Relaxed structures: InCuHfSe3

In InCuHfSe3, every In atom was replaced by Ag or Tl. Each began in the structure of InCuHfSe3, and the atoms and the lattice relaxed within its symmetry.

InCuHfSe3 (Cmcm), relaxed in optB88-vdW (CP2K):
{"group": "Cmcm", "cell": {"a": 3.85, "b": 14.41, "c": 10.198}, "sites": [["Cu", "4c", 0, 0.458, 0.75], ["Hf", "4a", 0, 0, 0], ["In", "4c", 0, 0.2526, 0.25], ["Se", "4c", 0, 0.0666, 0.75], ["Se", "8f", 0, 0.3709, 0.5442]]}

AgCuHfSe3 (Cmcm), unstable to distortion according to a learned potential, relaxed in r2SCAN (our DFT code):
{"group": "Cmcm", "cell": {"a": 3.771, "b": 12.983, "c": 10.145}, "sites": [["Ag", "4c", 0, 0.2295, 0.25], ["Cu", "4c", 0, 0.4647, 0.75], ["Hf", "4a", 0, 0, 0], ["Se", "4c", 0, 0.0867, 0.75], ["Se", "8f", 0, 0.3608, 0.5551]]}

AgCuHfSe3 (Cmcm), unstable to distortion according to a learned potential, relaxed in optB88-vdW (CP2K):
{"group": "Cmcm", "cell": {"a": 3.781, "b": 13.02, "c": 10.255}, "sites": [["Ag", "4c", 0, 0.2313, 0.25], ["Cu", "4c", 0, 0.4575, 0.75], ["Hf", "4a", 0, 0, 0], ["Se", "4c", 0, 0.0856, 0.75], ["Se", "8f", 0, 0.359, 0.5481]]}

TlCuHfSe3 (Cmcm), relaxed in PBEsol (our DFT code):
{"group": "Cmcm", "cell": {"a": 3.783, "b": 14.406, "c": 9.974}, "sites": [["Cu", "4c", 0, 0.4634, 0.75], ["Hf", "4a", 0, 0, 0], ["Se", "4c", 0, 0.0682, 0.75], ["Se", "8f", 0, 0.3723, 0.5489], ["Tl", "4c", 0, 0.2483, 0.25]]}

TlCuHfSe3 (Cmcm), relaxed in optB88-vdW (CP2K):
{"group": "Cmcm", "cell": {"a": 3.867, "b": 14.628, "c": 10.235}, "sites": [["Cu", "4c", 0, 0.4579, 0.75], ["Hf", "4a", 0, 0, 0], ["Se", "4c", 0, 0.064, 0.75], ["Se", "8f", 0, 0.3734, 0.5434], ["Tl", "4c", 0, 0.2513, 0.25]]}

AgCuHfSe3 (Cmcm), held on the lattice of InCuHfSe3, relaxed in PBEsol (our DFT code):
{"group": "Cmcm", "cell": {"a": 3.757, "b": 14.134, "c": 9.918}, "sites": [["Ag", "4c", 0, 0.1623, 0.25], ["Cu", "4c", 0, 0.4733, 0.75], ["Hf", "4a", 0, 0, 0], ["Se", "4c", 0, 0.0793, 0.75], ["Se", "8f", 0, 0.3674, 0.5478]]}

AgCuHfSe3 (Cmcm), held on the lattice of InCuHfSe3, relaxed in r2SCAN (our DFT code):
{"group": "Cmcm", "cell": {"a": 3.827, "b": 14.469, "c": 10.103}, "sites": [["Ag", "4c", 0, 0.1689, 0.25], ["Cu", "4c", 0, 0.4676, 0.75], ["Hf", "4a", 0, 0, 0], ["Se", "4c", 0, 0.0717, 0.75], ["Se", "8f", 0, 0.3714, 0.5469]]}

AgCuHfSe3 (Cmcm), held on the lattice of InCuHfSe3, relaxed in optB88-vdW (CP2K):
{"group": "Cmcm", "cell": {"a": 3.851, "b": 14.407, "c": 10.197}, "sites": [["Ag", "4c", 0, 0.181, 0.25], ["Cu", "4c", 0, 0.4624, 0.75], ["Hf", "4a", 0, 0, 0], ["Se", "4c", 0, 0.072, 0.75], ["Se", "8f", 0, 0.3689, 0.541]]}
